Relaxed structures: Nb2GaC

In Nb2GaC, one Ga atom in 8 was replaced by Al, Zn or Cd. All runs used one cell of 32 atoms, in which the atoms and the lattice relaxed.

Nb2GaC (P63/mmc), relaxed in r2SCAN+D3(BJ):
{"group": "P6_3/mmc", "cell": {"a": 3.122, "c": 13.506}, "sites": [["C", "2a", 0, 0, 0], ["Ga", "2c", "1/3", "2/3", 0.25], ["Nb", "4f", "1/3", "2/3", 0.5905]]}

Nb2GaC (P63/mmc), relaxed in HSE06:
{"group": "P6_3/mmc", "cell": {"a": 3.124, "c": 13.532}, "sites": [["C", "2a", 0, 0, 0], ["Ga", "2c", "1/3", "2/3", 0.25], ["Nb", "4f", "1/3", "2/3", 0.5891]]}

Al substituting for Ga in Nb2GaC (P63/mmc), 1 in 8, relaxed in r2SCAN:
{"group": "P-6m2", "cell": {"a": 6.263, "c": 13.623}, "sites": [["Al", "1a", 0, 0, 0], ["C", "2h", "1/3", "2/3", 0.2508], ["C", "6n", 0.3337, 0.1668, 0.2506], ["Ga", "1f", "2/3", "1/3", 0.5], ["Ga", "3j", 0.5001, 0.0002, 0], ["Ga", "3k", 0.1665, 0.3331, 0.5], ["Nb", "2g", 0, 0, 0.3405], ["Nb", "2i", "2/3", "1/3", 0.1603], ["Nb", "6n", 0.1668, 0.3337, 0.1607], ["Nb", "6n", 0.5001, 0.0002, 0.3407]]}

Al substituting for Ga in Nb2GaC (P63/mmc), 1 in 8, relaxed in PBEsol:
{"group": "P-6m2", "cell": {"a": 6.227, "c": 13.526}, "sites": [["Al", "1a", 0, 0, 0], ["C", "2h", "1/3", "2/3", 0.2508], ["C", "6n", 0.3337, 0.1669, 0.2506], ["Ga", "1f", "2/3", "1/3", 0.5], ["Ga", "3j", 0.0004, 0.5002, 0], ["Ga", "3k", 0.1665, 0.333, 0.5], ["Nb", "2g", 0, 0, 0.3402], ["Nb", "2i", "2/3", "1/3", 0.1605], ["Nb", "6n", 0.1669, 0.3338, 0.1611], ["Nb", "6n", 0.5001, 0.0002, 0.3404]]}

Al substituting for Ga in Nb2GaC (P63/mmc), 1 in 8, relaxed in r2SCAN+D3(BJ):
{"group": "P-6m2", "cell": {"a": 6.23, "c": 13.575}, "sites": [["Al", "1a", 0, 0, 0], ["C", "2h", "1/3", "2/3", 0.2508], ["C", "6n", 0.3337, 0.1669, 0.2505], ["Ga", "1f", "2/3", "1/3", 0.5], ["Ga", "3j", 0.5, 0, 0], ["Ga", "3k", 0.1665, 0.3331, 0.5], ["Nb", "2g", 0, 0, 0.3408], ["Nb", "2i", "2/3", "1/3", 0.1598], ["Nb", "6n", 0.1669, 0.3337, 0.1602], ["Nb", "6n", 0.5001, 0.0002, 0.3411]]}

Al substituting for Ga in Nb2GaC (P63/mmc), 1 in 8, relaxed in HSE06:
{"group": "P-6m2", "cell": {"a": 6.234, "c": 13.597}, "sites": [["Al", "1a", 0, 0, 0], ["C", "2h", "1/3", "2/3", 0.2507], ["C", "6n", 0.3337, 0.1668, 0.2505], ["Ga", "1f", "2/3", "1/3", 0.5], ["Ga", "3j", 0.5, 0, 0], ["Ga", "3k", 0.1666, 0.3333, 0.5], ["Nb", "2g", 0, 0, 0.3396], ["Nb", "2i", "2/3", "1/3", 0.1611], ["Nb", "6n", 0.1668, 0.3336, 0.1614], ["Nb", "6n", 0.5001, 0.0001, 0.3397]]}

Zn substituting for Ga in Nb2GaC (P63/mmc), 1 in 8, relaxed in r2SCAN:
{"group": "P-6m2", "cell": {"a": 6.276, "c": 13.566}, "sites": [["C", "2h", "1/3", "2/3", 0.2499], ["C", "6n", 0.3341, 0.1671, 0.2501], ["Ga", "1f", "2/3", "1/3", 0.5], ["Ga", "3j", 0.0044, 0.5022, 0], ["Ga", "3k", 0.166, 0.332, 0.5], ["Nb", "2g", 0, 0, 0.3401], ["Nb", "2i", "2/3", "1/3", 0.1598], ["Nb", "6n", 0.1665, 0.3331, 0.1609], ["Nb", "6n", 0.5001, 0.0002, 0.3404], ["Zn", "1a", 0, 0, 0]]}

Zn substituting for Ga in Nb2GaC (P63/mmc), 1 in 8, relaxed in PBEsol:
{"group": "P-6m2", "cell": {"a": 6.235, "c": 13.486}, "sites": [["C", "2h", "1/3", "2/3", 0.2499], ["C", "6n", 0.334, 0.167, 0.2501], ["Ga", "1f", "2/3", "1/3", 0.5], ["Ga", "3j", 0.0033, 0.5017, 0], ["Ga", "3k", 0.1661, 0.3322, 0.5], ["Nb", "2g", 0, 0, 0.3398], ["Nb", "2i", "2/3", "1/3", 0.1602], ["Nb", "6n", 0.1666, 0.3331, 0.1611], ["Nb", "6n", 0.5001, 0.0001, 0.3401], ["Zn", "1a", 0, 0, 0]]}

Zn substituting for Ga in Nb2GaC (P63/mmc), 1 in 8, relaxed in r2SCAN+D3(BJ):
{"group": "P-6m2", "cell": {"a": 6.246, "c": 13.506}, "sites": [["C", "2h", "1/3", "2/3", 0.2498], ["C", "6n", 0.3341, 0.1671, 0.25], ["Ga", "1f", "2/3", "1/3", 0.5], ["Ga", "3j", 0.0043, 0.5022, 0], ["Ga", "3k", 0.1661, 0.3321, 0.5], ["Nb", "2g", 0, 0, 0.3404], ["Nb", "2i", "2/3", "1/3", 0.1593], ["Nb", "6n", 0.1665, 0.3331, 0.1603], ["Nb", "6n", 0.5001, 0.0002, 0.3407], ["Zn", "1a", 0, 0, 0]]}

Zn substituting for Ga in Nb2GaC (P63/mmc), 1 in 8, relaxed in HSE06:
{"group": "P-6m2", "cell": {"a": 6.243, "c": 13.573}, "sites": [["C", "2h", "1/3", "2/3", 0.2501], ["C", "6n", 0.3341, 0.167, 0.2503], ["Ga", "1f", "2/3", "1/3", 0.5], ["Ga", "3j", 0.0038, 0.5019, 0], ["Ga", "3k", 0.1659, 0.3317, 0.5], ["Nb", "2g", 0, 0, 0.3393], ["Nb", "2i", "2/3", "1/3", 0.161], ["Nb", "6n", 0.1666, 0.3333, 0.1621], ["Nb", "6n", 0.5001, 0.0002, 0.3396], ["Zn", "1a", 0, 0, 0]]}

Cd substituting for Ga in Nb2GaC (P63/mmc), 1 in 8, relaxed in r2SCAN:
{"group": "P-6m2", "cell": {"a": 6.287, "c": 13.675}, "sites": [["C", "2h", "1/3", "2/3", 0.2532], ["C", "6n", 0.3351, 0.1676, 0.2522], ["Cd", "1a", 0, 0, 0], ["Ga", "1f", "2/3", "1/3", 0.5], ["Ga", "3j", 0.0089, 0.5044, 0], ["Ga", "3k", 0.1651, 0.3302, 0.5], ["Nb", "2g", 0, 0, 0.3412], ["Nb", "2i", "2/3", "1/3", 0.1613], ["Nb", "6n", 0.1678, 0.3356, 0.1651], ["Nb", "6n", 0.5005, 0.001, 0.342]]}

Cd substituting for Ga in Nb2GaC (P63/mmc), 1 in 8, relaxed in PBEsol:
{"group": "P-6m2", "cell": {"a": 6.244, "c": 13.595}, "sites": [["C", "2h", "1/3", "2/3", 0.2532], ["C", "6n", 0.3349, 0.1674, 0.2522], ["Cd", "1a", 0, 0, 0], ["Ga", "1f", "2/3", "1/3", 0.5], ["Ga", "3j", 0.0067, 0.5033, 0], ["Ga", "3k", 0.1654, 0.3307, 0.5], ["Nb", "2g", 0, 0, 0.3409], ["Nb", "2i", "2/3", "1/3", 0.1619], ["Nb", "6n", 0.1678, 0.3356, 0.1652], ["Nb", "6n", 0.5005, 0.0009, 0.3417]]}

Cd substituting for Ga in Nb2GaC (P63/mmc), 1 in 8, relaxed in r2SCAN+D3(BJ):
{"group": "P-6m2", "cell": {"a": 6.256, "c": 13.617}, "sites": [["C", "2h", "1/3", "2/3", 0.2531], ["C", "6n", 0.3352, 0.1676, 0.2521], ["Cd", "1a", 0, 0, 0], ["Ga", "1f", "2/3", "1/3", 0.5], ["Ga", "3j", 0.0089, 0.5045, 0], ["Ga", "3k", 0.1652, 0.3303, 0.5], ["Nb", "2g", 0, 0, 0.3416], ["Nb", "2i", "2/3", "1/3", 0.1607], ["Nb", "6n", 0.1678, 0.3356, 0.1646], ["Nb", "6n", 0.5005, 0.001, 0.3424]]}

Cd substituting for Ga in Nb2GaC (P63/mmc), 1 in 8, relaxed in HSE06:
{"group": "P-6m2", "cell": {"a": 6.256, "c": 13.666}, "sites": [["C", "2h", "1/3", "2/3", 0.2531], ["C", "6n", 0.335, 0.1675, 0.2523], ["Cd", "1a", 0, 0, 0], ["Ga", "1f", "2/3", "1/3", 0.5], ["Ga", "3j", 0.0072, 0.5036, 0], ["Ga", "3k", 0.1651, 0.3302, 0.5], ["Nb", "2g", 0, 0, 0.3403], ["Nb", "2i", "2/3", "1/3", 0.1627], ["Nb", "6n", 0.1677, 0.3355, 0.1661], ["Nb", "6n", 0.5005, 0.001, 0.3411]]}
